Relaxed structures: Ni4N

Biaxial strain was applied to Ni4N in the (001) plane. Positive strain is tensile. The atoms and the rest of the lattice relaxed, so that the only stress is the imposed one.

Ni4N (Pm-3m), spin-polarized, relaxed in r2SCAN (our DFT code):
{"group": "Pm-3m", "cell": {"a": 3.691}, "sites": [["N", "1b", 0.5, 0.5, 0.5], ["Ni", "1a", 0, 0, 0], ["Ni", "3c", 0, 0.5, 0.5]]}

Ni4N (Pm-3m), spin-polarized, relaxed in OFR2 (VASP):
{"group": "Pm-3m", "cell": {"a": 3.683}, "sites": [["N", "1b", 0.5, 0.5, 0.5], ["Ni", "1a", 0, 0, 0], ["Ni", "3c", 0, 0.5, 0.5]]}

Ni4N (Pm-3m), spin-polarized, relaxed in HSE06 (our DFT code) (doubtful):
{"group": "Pm-3m", "cell": {"a": 3.743}, "sites": [["N", "1b", 0.5, 0.5, 0.5], ["Ni", "1a", 0, 0, 0], ["Ni", "3c", 0, 0.5, 0.5]]}

Ni4N (Pm-3m), -0.8% biaxial strain in the (001) plane, spin-polarized, relaxed in r2SCAN (our DFT code):
{"group": "P4/mmm", "cell": {"a": 3.661, "c": 3.712}, "sites": [["N", "1d", 0.5, 0.5, 0.5], ["Ni", "1a", 0, 0, 0], ["Ni", "1c", 0.5, 0.5, 0], ["Ni", "2e", 0, 0.5, 0.5]]}

Ni4N (Pm-3m), -0.8% biaxial strain in the (001) plane, spin-polarized, relaxed in PBEsol (our DFT code):
{"group": "P4/mmm", "cell": {"a": 3.644, "c": 3.695}, "sites": [["N", "1d", 0.5, 0.5, 0.5], ["Ni", "1a", 0, 0, 0], ["Ni", "1c", 0.5, 0.5, 0], ["Ni", "2e", 0, 0.5, 0.5]]}

Ni4N (Pm-3m), -0.8% biaxial strain in the (001) plane, spin-polarized, relaxed in LDA (VASP):
{"group": "P4/mmm", "cell": {"a": 3.611, "c": 3.662}, "sites": [["N", "1d", 0.5, 0.5, 0.5], ["Ni", "1a", 0, 0, 0], ["Ni", "1c", 0.5, 0.5, 0], ["Ni", "2e", 0, 0.5, 0.5]]}

Ni4N (Pm-3m), -0.8% biaxial strain in the (001) plane, spin-polarized, relaxed in OFR2 (VASP):
{"group": "P4/mmm", "cell": {"a": 3.654, "c": 3.705}, "sites": [["N", "1d", 0.5, 0.5, 0.5], ["Ni", "1a", 0, 0, 0], ["Ni", "1c", 0.5, 0.5, 0], ["Ni", "2e", 0, 0.5, 0.5]]}

Ni4N (Pm-3m), -1.6% biaxial strain in the (001) plane, spin-polarized, relaxed in r2SCAN (our DFT code):
{"group": "P4/mmm", "cell": {"a": 3.632, "c": 3.734}, "sites": [["N", "1d", 0.5, 0.5, 0.5], ["Ni", "1a", 0, 0, 0], ["Ni", "1c", 0.5, 0.5, 0], ["Ni", "2e", 0, 0.5, 0.5]]}

Ni4N (Pm-3m), -1.6% biaxial strain in the (001) plane, spin-polarized, relaxed in PBEsol (our DFT code):
{"group": "P4/mmm", "cell": {"a": 3.615, "c": 3.717}, "sites": [["N", "1d", 0.5, 0.5, 0.5], ["Ni", "1a", 0, 0, 0], ["Ni", "1c", 0.5, 0.5, 0], ["Ni", "2e", 0, 0.5, 0.5]]}

Ni4N (Pm-3m), -1.6% biaxial strain in the (001) plane, spin-polarized, relaxed in LDA (VASP):
{"group": "P4/mmm", "cell": {"a": 3.582, "c": 3.684}, "sites": [["N", "1d", 0.5, 0.5, 0.5], ["Ni", "1a", 0, 0, 0], ["Ni", "1c", 0.5, 0.5, 0], ["Ni", "2e", 0, 0.5, 0.5]]}

Ni4N (Pm-3m), -1.6% biaxial strain in the (001) plane, spin-polarized, relaxed in OFR2 (VASP):
{"group": "P4/mmm", "cell": {"a": 3.625, "c": 3.728}, "sites": [["N", "1d", 0.5, 0.5, 0.5], ["Ni", "1a", 0, 0, 0], ["Ni", "1c", 0.5, 0.5, 0], ["Ni", "2e", 0, 0.5, 0.5]]}

Ni4N (Pm-3m), -2.4% biaxial strain in the (001) plane, spin-polarized, relaxed in r2SCAN (our DFT code):
{"group": "P4/mmm", "cell": {"a": 3.602, "c": 3.757}, "sites": [["N", "1d", 0.5, 0.5, 0.5], ["Ni", "1a", 0, 0, 0], ["Ni", "1c", 0.5, 0.5, 0], ["Ni", "2e", 0, 0.5, 0.5]]}

Ni4N (Pm-3m), -2.4% biaxial strain in the (001) plane, spin-polarized, relaxed in PBEsol (our DFT code):
{"group": "P4/mmm", "cell": {"a": 3.585, "c": 3.741}, "sites": [["N", "1d", 0.5, 0.5, 0.5], ["Ni", "1a", 0, 0, 0], ["Ni", "1c", 0.5, 0.5, 0], ["Ni", "2e", 0, 0.5, 0.5]]}

Ni4N (Pm-3m), -2.4% biaxial strain in the (001) plane, spin-polarized, relaxed in LDA (VASP):
{"group": "P4/mmm", "cell": {"a": 3.553, "c": 3.707}, "sites": [["N", "1d", 0.5, 0.5, 0.5], ["Ni", "1a", 0, 0, 0], ["Ni", "1c", 0.5, 0.5, 0], ["Ni", "2e", 0, 0.5, 0.5]]}

Ni4N (Pm-3m), -2.4% biaxial strain in the (001) plane, spin-polarized, relaxed in OFR2 (VASP):
{"group": "P4/mmm", "cell": {"a": 3.595, "c": 3.751}, "sites": [["N", "1d", 0.5, 0.5, 0.5], ["Ni", "1a", 0, 0, 0], ["Ni", "1c", 0.5, 0.5, 0], ["Ni", "2e", 0, 0.5, 0.5]]}

Ni4N (Pm-3m), -2.4% biaxial strain in the (001) plane, spin-polarized, relaxed in HSE06 (our DFT code) (doubtful: the cells may be in different spin or electronic states, so their differences needn't come from the stated change):
{"group": "P4/mmm", "cell": {"a": 3.653, "c": 3.78}, "sites": [["N", "1d", 0.5, 0.5, 0.5], ["Ni", "1a", 0, 0, 0], ["Ni", "1c", 0.5, 0.5, 0], ["Ni", "2e", 0, 0.5, 0.5]]}

Ni4N (Pm-3m), -2.4% biaxial strain in the (001) plane, other dimensions held, spin-polarized, relaxed in r2SCAN (our DFT code):
{"group": "P4/mmm", "cell": {"a": 3.602, "c": 3.691}, "sites": [["N", "1d", 0.5, 0.5, 0.5], ["Ni", "1a", 0, 0, 0], ["Ni", "1c", 0.5, 0.5, 0], ["Ni", "2e", 0, 0.5, 0.5]]}

Ni4N (Pm-3m), -2.4% biaxial strain in the (001) plane, other dimensions held, spin-polarized, relaxed in PBEsol (our DFT code):
{"group": "P4/mmm", "cell": {"a": 3.585, "c": 3.673}, "sites": [["N", "1d", 0.5, 0.5, 0.5], ["Ni", "1a", 0, 0, 0], ["Ni", "1c", 0.5, 0.5, 0], ["Ni", "2e", 0, 0.5, 0.5]]}

Ni4N (Pm-3m), -2.4% biaxial strain in the (001) plane, other dimensions held, spin-polarized, relaxed in LDA (VASP):
{"group": "P4/mmm", "cell": {"a": 3.553, "c": 3.64}, "sites": [["N", "1d", 0.5, 0.5, 0.5], ["Ni", "1a", 0, 0, 0], ["Ni", "1c", 0.5, 0.5, 0], ["Ni", "2e", 0, 0.5, 0.5]]}

Ni4N (Pm-3m), -2.4% biaxial strain in the (001) plane, other dimensions held, spin-polarized, relaxed in OFR2 (VASP):
{"group": "P4/mmm", "cell": {"a": 3.595, "c": 3.684}, "sites": [["N", "1d", 0.5, 0.5, 0.5], ["Ni", "1a", 0, 0, 0], ["Ni", "1c", 0.5, 0.5, 0], ["Ni", "2e", 0, 0.5, 0.5]]}

Ni4N (Pm-3m), -2.4% biaxial strain in the (001) plane, other dimensions held, spin-polarized, relaxed in HSE06 (our DFT code) (doubtful: the cells may be in different spin or electronic states, so their differences needn't come from the stated change):
{"group": "P4/mmm", "cell": {"a": 3.653, "c": 3.743}, "sites": [["N", "1d", 0.5, 0.5, 0.5], ["Ni", "1a", 0, 0, 0], ["Ni", "1c", 0.5, 0.5, 0], ["Ni", "2e", 0, 0.5, 0.5]]}
